Relaxed structures: TaNbN2

A uniaxial stress strained TaNbN2 along [100]. Positive strain is tensile. Indices refer to the conventional cell of the ordered crystal (Amm2). On the hexagonal axes of the simpler crystal in which Nb and Ta aren't told apart, [100] is of the type <0001>. The atoms and the rest of the lattice relaxed, so that the only stress is the imposed one.

TaNbN2 (Amm2), relaxed in r2SCAN (VASP):
{"group": "Amm2", "cell": {"a": 5.612, "b": 2.961, "c": 15.384}, "sites": [["N", "4c", 0.2494, 0, 0.0016], ["N", "4c", 0.2496, 0, 0.3325], ["N", "4c", 0.2497, 0, 0.6659], ["Nb", "2a", 0, 0, 0.8885], ["Nb", "2b", 0.5, 0, 0.4444], ["Nb", "2b", 0.5, 0, 0.7781], ["Ta", "2a", 0, 0, 0.2227], ["Ta", "2a", 0, 0, 0.5557], ["Ta", "2b", 0.5, 0, 0.1106]]}

TaNbN2 (Amm2), relaxed in PBE (VASP):
{"group": "Amm2", "cell": {"a": 5.603, "b": 2.977, "c": 15.456}, "sites": [["N", "4c", 0.2495, 0, 0.0013], ["N", "4c", 0.2497, 0, 0.3326], ["N", "4c", 0.2498, 0, 0.666], ["Nb", "2a", 0, 0, 0.8885], ["Nb", "2b", 0.5, 0, 0.4443], ["Nb", "2b", 0.5, 0, 0.7782], ["Ta", "2a", 0, 0, 0.2228], ["Ta", "2a", 0, 0, 0.5555], ["Ta", "2b", 0.5, 0, 0.1106]]}

TaNbN2 (Amm2), -1% uniaxial strain along [100], relaxed in r2SCAN (VASP):
{"group": "Amm2", "cell": {"a": 5.556, "b": 2.968, "c": 15.413}, "sites": [["N", "4c", 0.2494, 0, 0.0016], ["N", "4c", 0.2496, 0, 0.3325], ["N", "4c", 0.2497, 0, 0.6659], ["Nb", "2a", 0, 0, 0.8885], ["Nb", "2b", 0.5, 0, 0.4444], ["Nb", "2b", 0.5, 0, 0.7781], ["Ta", "2a", 0, 0, 0.2227], ["Ta", "2a", 0, 0, 0.5557], ["Ta", "2b", 0.5, 0, 0.1106]]}

TaNbN2 (Amm2), -1% uniaxial strain along [100], relaxed in PBE (VASP):
{"group": "Amm2", "cell": {"a": 5.547, "b": 2.983, "c": 15.487}, "sites": [["N", "4c", 0.2494, 0, 0.0013], ["N", "4c", 0.2497, 0, 0.3326], ["N", "4c", 0.2498, 0, 0.666], ["Nb", "2a", 0, 0, 0.8885], ["Nb", "2b", 0.5, 0, 0.4443], ["Nb", "2b", 0.5, 0, 0.7783], ["Ta", "2a", 0, 0, 0.2228], ["Ta", "2a", 0, 0, 0.5555], ["Ta", "2b", 0.5, 0, 0.1107]]}

TaNbN2 (Amm2), -0.5% uniaxial strain along [100], relaxed in r2SCAN (VASP):
{"group": "Amm2", "cell": {"a": 5.584, "b": 2.964, "c": 15.398}, "sites": [["N", "4c", 0.2494, 0, 0.0016], ["N", "4c", 0.2496, 0, 0.3325], ["N", "4c", 0.2497, 0, 0.6659], ["Nb", "2a", 0, 0, 0.8885], ["Nb", "2b", 0.5, 0, 0.4444], ["Nb", "2b", 0.5, 0, 0.7781], ["Ta", "2a", 0, 0, 0.2227], ["Ta", "2a", 0, 0, 0.5557], ["Ta", "2b", 0.5, 0, 0.1106]]}

TaNbN2 (Amm2), -0.5% uniaxial strain along [100], relaxed in PBE (VASP):
{"group": "Amm2", "cell": {"a": 5.575, "b": 2.98, "c": 15.471}, "sites": [["N", "4c", 0.2494, 0, 0.0013], ["N", "4c", 0.2497, 0, 0.3326], ["N", "4c", 0.2498, 0, 0.666], ["Nb", "2a", 0, 0, 0.8885], ["Nb", "2b", 0.5, 0, 0.4443], ["Nb", "2b", 0.5, 0, 0.7782], ["Ta", "2a", 0, 0, 0.2228], ["Ta", "2a", 0, 0, 0.5555], ["Ta", "2b", 0.5, 0, 0.1106]]}

TaNbN2 (Amm2), +0.5% uniaxial strain along [100], relaxed in r2SCAN (VASP):
{"group": "Amm2", "cell": {"a": 5.64, "b": 2.958, "c": 15.371}, "sites": [["N", "4c", 0.2495, 0, 0.0016], ["N", "4c", 0.2496, 0, 0.3325], ["N", "4c", 0.2497, 0, 0.6659], ["Nb", "2a", 0, 0, 0.8885], ["Nb", "2b", 0.5, 0, 0.4444], ["Nb", "2b", 0.5, 0, 0.7781], ["Ta", "2a", 0, 0, 0.2227], ["Ta", "2a", 0, 0, 0.5557], ["Ta", "2b", 0.5, 0, 0.1106]]}

TaNbN2 (Amm2), +0.5% uniaxial strain along [100], relaxed in PBE (VASP):
{"group": "Amm2", "cell": {"a": 5.631, "b": 2.974, "c": 15.441}, "sites": [["N", "4c", 0.2495, 0, 0.9987], ["N", "4c", 0.2497, 0, 0.6674], ["N", "4c", 0.2498, 0, 0.334], ["Nb", "2a", 0, 0, 0.1115], ["Nb", "2b", 0.5, 0, 0.2218], ["Nb", "2b", 0.5, 0, 0.5557], ["Ta", "2a", 0, 0, 0.4444], ["Ta", "2a", 0, 0, 0.7772], ["Ta", "2b", 0.5, 0, 0.8894]]}

TaNbN2 (Amm2), +1% uniaxial strain along [100], relaxed in r2SCAN (VASP):
{"group": "Amm2", "cell": {"a": 5.668, "b": 2.956, "c": 15.358}, "sites": [["N", "4c", 0.2495, 0, 0.9984], ["N", "4c", 0.2496, 0, 0.6675], ["N", "4c", 0.2497, 0, 0.3341], ["Nb", "2a", 0, 0, 0.1114], ["Nb", "2b", 0.5, 0, 0.2219], ["Nb", "2b", 0.5, 0, 0.5556], ["Ta", "2a", 0, 0, 0.4443], ["Ta", "2a", 0, 0, 0.7773], ["Ta", "2b", 0.5, 0, 0.8894]]}

TaNbN2 (Amm2), +1% uniaxial strain along [100], relaxed in PBE (VASP):
{"group": "Amm2", "cell": {"a": 5.659, "b": 2.971, "c": 15.427}, "sites": [["N", "4c", 0.2495, 0, 0.9987], ["N", "4c", 0.2497, 0, 0.6674], ["N", "4c", 0.2498, 0, 0.334], ["Nb", "2a", 0, 0, 0.1115], ["Nb", "2b", 0.5, 0, 0.2218], ["Nb", "2b", 0.5, 0, 0.5557], ["Ta", "2a", 0, 0, 0.4444], ["Ta", "2a", 0, 0, 0.7772], ["Ta", "2b", 0.5, 0, 0.8894]]}

TaNbN2 (Amm2), +1% uniaxial strain along [100], other dimensions held, relaxed in r2SCAN (VASP):
{"group": "Amm2", "cell": {"a": 5.668, "b": 2.961, "c": 15.384}, "sites": [["N", "4c", 0.2495, 0, 0.0016], ["N", "4c", 0.2496, 0, 0.3325], ["N", "4c", 0.2497, 0, 0.6659], ["Nb", "2a", 0, 0, 0.8885], ["Nb", "2b", 0.5, 0, 0.4444], ["Nb", "2b", 0.5, 0, 0.7781], ["Ta", "2a", 0, 0, 0.2227], ["Ta", "2a", 0, 0, 0.5557], ["Ta", "2b", 0.5, 0, 0.1106]]}

TaNbN2 (Amm2), +1% uniaxial strain along [100], other dimensions held, relaxed in PBE (VASP):
{"group": "Amm2", "cell": {"a": 5.659, "b": 2.977, "c": 15.456}, "sites": [["N", "4c", 0.2495, 0, 0.0014], ["N", "4c", 0.2497, 0, 0.3326], ["N", "4c", 0.2498, 0, 0.666], ["Nb", "2a", 0, 0, 0.8885], ["Nb", "2b", 0.5, 0, 0.4443], ["Nb", "2b", 0.5, 0, 0.7782], ["Ta", "2a", 0, 0, 0.2228], ["Ta", "2a", 0, 0, 0.5556], ["Ta", "2b", 0.5, 0, 0.1106]]}
